Crystal record: ScHfNbO6 (P-31c)

This crystal was modelled from LaHfNbO6 (P-31c) by replacing La by Sc.

Structure relaxed by r2SCAN in our DFT code. Also run on that structure: the hybrid HSE06 (our DFT code). Relaxed separately: PBEsol (our DFT code).

Computing times, on virtual CPUs of a shared AMD EPYC server
Method | k-points | One run
r2SCAN (our DFT code) | 5×5×2 | 33 s on 1 CPU
PBEsol (our DFT code) | 5×5×2 | 19 s on 1 CPU
mBJ (VASP) | 5×5×2 | not given
HSE06 (our DFT code) | 3×3×1 | 32 s on 1 CPU
DD-RSH-CAM (our DFT code) | 3×3×1 | 44 s on 1 CPU
HSE06+BSE (VASP) | 5×5×2 | not given
One run is the wall time to compute the 18-atom cell from scratch, at fixed geometry with those k-points, plus any analysis of its bands, orbitals and charges, which differs between methods. One run of DD-RSH-CAM (our DFT code) leaves out the run for its permittivity. The time of a method with +BSE in its name includes its semilocal bands and screening, but not the run whose gap it borrows.

A static permittivity above about 25 can be sensitive to the pseudopotential for Hf. Programs then differ by 10 to 40%, and two that agree can share an error.

The crystal is trigonal (P-31c). Its primitive cell in POSCAR format:
ScHfNbO6
1.0
-2.6339 4.5621 0
-2.6339 -4.5621 0
0 0 9.0334
O Nb Sc Hf
12 2 2 2
Direct
0.0127 0.3484 0.6319
0.9873 0.6516 0.3681
0.6516 0.6643 0.6319
0.3484 0.3357 0.3681
0.3357 0.9873 0.6319
0.6643 0.0127 0.3681
0.6516 0.9873 0.8681
0.3484 0.0127 0.1319
0.3357 0.3484 0.8681
0.6643 0.6516 0.1319
0.0127 0.6643 0.8681
0.9873 0.3357 0.1319
0.6667 0.3333 0.25
0.3333 0.6667 0.75
0 0 0
0 0 0.5
0.3333 0.6667 0.25
0.6667 0.3333 0.75

Property | Method and value
Band gap (eV) | r2SCAN gives 3.61, HSE06 gives 4.69, PBEsol gives 3.14
Formation energy (eV/atom) | r2SCAN gives −3.390, PBEsol gives −3.174
Volume per atom (Å³) | r2SCAN gives 12.06, PBEsol gives 11.93
Mean static permittivity | r2SCAN gives 43.9, PBEsol gives 46.0
Bulk modulus (GPa) | PBEsol gives 176

In r2SCAN the gap is indirect; the valence edge is mainly O p; the conduction edge is mainly Nb d and Sc d. Excitons were added by the Bethe-Salpeter equation (HSE06+BSE, in VASP), on r2SCAN bands moved rigidly to the gap of HSE06. In tests, such excitons' binding energies lay 10 to 90% above those of published calculations. The ions are held still. In a polar crystal their screening weakens the real binding, at times severalfold if it is well under 1 eV. The equation's k-mesh and limited bands can put its refractive index 5% off, or 10% near the absorption edge. HSE06's gap is often 1 to 3 eV too narrow in a wide-gap crystal, and about 1 eV in a thin film, which puts the excitons too low by as much, and an index up to 15% too high. In HSE06+BSE, the lowest direct exciton's binding energy is 0.84 eV, the lowest bright exciton's energy is 4.03 eV and the mean refractive index at 589 nm is 2.28. The binding energy counts from the smallest direct gap, and that exciton is dark or weak.

At 0 K, r2SCAN finds no imaginary vibration at the zone centre.